Sn2Pt3S4Se6 (P3m1)

This crystal was built from V2Pt3S4Se6 (P3m1; itself made from PtSe2 by substitution) by replacing V by Sn.

How was it computed?
Structure relaxed by rev-vdW-DF2 in the program VASP. Also run on that structure: the hybrid HSE06+D3(BJ) (VASP) and r2SCAN+D3(BJ) (VASP).

Computing times, on virtual CPUs of a shared Intel Xeon server
Method | k-points | One run
rev-vdW-DF2 (VASP) | 11×11×1 | 4.7 min on 16 CPUs
r2SCAN+D3(BJ) (VASP) | 11×11×1 | 12 min on 2 CPUs
HSE06+D3(BJ) (VASP) | 10×10×1 | 69 min on 16 CPUs
One run is the wall time to compute the 15-atom cell from scratch, at fixed geometry with those k-points, plus any analysis of its bands, orbitals and charges, which differs between methods. HSE06+D3(BJ) (VASP) takes its exact exchange from every second k-point along each axis.

The formation energy's elemental references include the S8 molecule. HSE06+D3(BJ) tends to make a metal's bands too wide and its moments too large, so a GGA is often nearer to measurement. The density of states is a broadened average over interpolated bands, and can be 20% or more from the value at the Fermi level itself.

Where are the atoms?
data_Sn2Pt3S4Se6
_symmetry_space_group_name_H-M 'P3m1'
_symmetry_Int_Tables_number 156
_cell_length_a 3.742
_cell_length_b 3.742
_cell_length_c 26.842
_cell_angle_alpha 90
_cell_angle_beta 90
_cell_angle_gamma 120
loop_
_atom_site_label
_atom_site_fract_x
_atom_site_fract_y
_atom_site_fract_z
S1 0.6667 0.3333 0.356
S2 0.3333 0.6667 0.2505
S3 0.3333 0.6667 0.4658
S4 0.3333 0.6667 0.8463
Sn1 0 0 0.1956
Sn2 0 0 0.4105
Se1 0.6667 0.3333 0.1344
Se2 0.3333 0.6667 0.0299
Se3 0.6667 0.3333 0.5647
Se4 0.6667 0.3333 0.7545
Se5 0.3333 0.6667 0.6625
Se6 0.6667 0.3333 0.9321
Pt1 0 0 0.9806
Pt2 0 0 0.6139
Pt3 0 0 0.8027

What does the calculation predict?
Property | Method and value
Formation energy (eV/atom) | rev-vdW-DF2 gives −0.415
Volume per atom (Å³) | rev-vdW-DF2 gives 21.70
Density of states within 0.4 eV of E_F (states/eV per atom) | rev-vdW-DF2 gives 0.20, HSE06+D3(BJ) gives 0.08, r2SCAN+D3(BJ) gives 0.15

It has no band gap in rev-vdW-DF2, and the states at the Fermi level are mainly Se p, Pt d and S p. It has none in HSE06+D3(BJ) either.